MnAlTlSnO6 (R3)

This crystal was modelled from MnTl2SnO6 (R3) by replacing 50% of the Tl by Al in an ordered pattern.

We optimised the atoms and lattice with plane-wave PBEsol in our DFT code, keeping the symmetry. For comparison we relaxed it with the machine-learned potential SevenNet-l3i5 and r2SCAN (our DFT code).

Computing times, on virtual CPUs of a shared Intel Xeon server
Method | k-points | One run
PBEsol (our DFT code) | 7×7×7 | 3.5 min on 1 CPU
r2SCAN (our DFT code) | 7×7×7 | 2.6 min on 1 CPU
v2-sregTM (VASP) | 7×7×7 | not given
HSE06 (our DFT code) | 7×7×7 | 3.4 min on 8 CPUs
HISS (our DFT code) | 7×7×7 | 3.4 min on 8 CPUs
SevenNet-l3i5 | n/a | 1 s on 1 CPU
PBEsol+DMFT (w2dynamics) | 8×8×8 | not given
One run is the wall time to compute the 10-atom cell from scratch, at fixed geometry with those k-points, plus any analysis of its bands, orbitals and charges, which differs between methods. DMFT's k-points and times are for primitive cells, which can have fewer atoms, and one run covers its bands and all the iterations of its loop.

PBEsol often misses the gap of magnetic compounds like this one. The formation energy's elemental references include antiferromagnetic fcc Mn. Bulk MnAlTlSnO6 was computed with parallel spins. At its relaxed geometry under PBEsol, the lower of two antiparallel starts ends within 15 meV per magnetic atom, so the true order is left open.

data_MnAlTlSnO6
_symmetry_space_group_name_H-M 'R3'
_symmetry_Int_Tables_number 146
_cell_length_a 5.284
_cell_length_b 5.284
_cell_length_c 14.404
_cell_angle_alpha 90
_cell_angle_beta 90
_cell_angle_gamma 120
loop_
_atom_site_label
_atom_site_fract_x
_atom_site_fract_y
_atom_site_fract_z
O1 0.2944 0.031 0.1109
O2 0.6401 0.0005 0.2904
Mn1 0 0 0.2315
Sn1 0 0 0.7106
Al1 0 0 0.0192
Tl1 0 0 0.4974

Formation energy (eV/atom): PBEsol gives −1.679, r2SCAN gives −1.913
Spin moment per atom (μB): PBEsol gives 0.49, r2SCAN gives 0.50
Volume per atom (Å³): PBEsol gives 11.61, SevenNet-l3i5 gives 12.14, r2SCAN gives 11.65
Bulk modulus (GPa): PBEsol gives 162, SevenNet-l3i5 gives 148, r2SCAN gives 170

It has no band gap in PBEsol, and the states at the Fermi level are mainly Mn d and O p. Dynamical mean-field theory (PBEsol+DMFT in w2dynamics; U = 6.8 eV and J = 0.76 eV on Mn d; a static U of 8 eV on O p) describes the paramagnet at 600 K. Such results depend on U and J, and a gap is typically 0.6 eV off. The paramagnet is an insulator, whose states are 53% Mn d just below the gap and 1% just above. It has a gap of about 1.1 eV and unscreened d moments of up to 4.8 μB.

At 0 K, PBEsol finds no imaginary vibration at the zone centre. Its PBEsol energy of mixing from MnTl2SnO6 and MnAl2SnO6 in the R3 structure is +28 meV/atom.